Computed properties of Ca6Mg5Al (Immm)

The starting structure is a calculated one from the Alexandria database (agm006113793).

The geometry is from r2SCAN (our DFT code, 500 eV cutoff) under symmetry constraints. Single-point runs followed with the hybrid HSE06 (our DFT code). Values from PBEsol (our DFT code) and the machine-learned potential PET-MAD-S 1.6 follow a separate relaxation.

Computing times, on virtual CPUs of a shared AMD EPYC server
Method | k-points | One run
r2SCAN (our DFT code) | 6×6×6 | 94 s on 1 CPU
r2SCAN (VASP) | 6×6×6 | not given
PBEsol (our DFT code) | 6×6×6 | 64 s on 1 CPU
MVS (VASP) | 6×6×6 | not given
r2SCAN (our DFT code, second run) | 6×6×6 | 88 s on 2 CPUs
HSE06 (our DFT code) | 6×6×6 | 42 s on 12 CPUs
PET-MAD-S 1.6 | n/a | under 1 s on 1 CPU
One run is the wall time to compute the 12-atom cell from scratch, at fixed geometry with those k-points, plus any analysis of its bands, orbitals and charges, which differs between methods.

HSE06 tends to make a metal's bands too wide and its moments too large, so a GGA is often nearer to measurement. The density of states is a broadened average over interpolated bands, and can be 20% or more from the value at the Fermi level itself.

Formation energy (eV/atom): r2SCAN gives −0.106, PBEsol gives −0.112, PET-MAD-S 1.6 gives −0.103
Volume per atom (Å³): r2SCAN gives 30.17, PBEsol gives 29.13, PET-MAD-S 1.6 gives 30.50
Bulk modulus (GPa): PBEsol gives 29, PET-MAD-S 1.6 gives 27
Density of states within 0.4 eV of E_F (states/eV per atom): r2SCAN gives 0.69, HSE06 gives 0.60, PBEsol gives 0.75
Shear modulus (GPa): PBEsol gives 17, PET-MAD-S 1.6 gives 16
Debye temperature from elasticity (K): PBEsol gives 322, PET-MAD-S 1.6 gives 317

It has no band gap in r2SCAN. It has none in HSE06 either.

At 0 K, PBEsol finds no imaginary vibration at the zone centre.

data_Ca6Mg5Al
_symmetry_space_group_name_H-M 'Immm'
_symmetry_Int_Tables_number 71
_cell_length_a 5.531
_cell_length_b 7.882
_cell_length_c 16.605
_cell_angle_alpha 90
_cell_angle_beta 90
_cell_angle_gamma 90
loop_
_atom_site_label
_atom_site_fract_x
_atom_site_fract_y
_atom_site_fract_z
Mg1 0.5 0 0
Mg2 0 0 0.1661
Mg3 0 0.5 0.1739
Al1 0 0 0.5
Ca1 0 0.2634 0
Ca2 0 0.2429 0.3386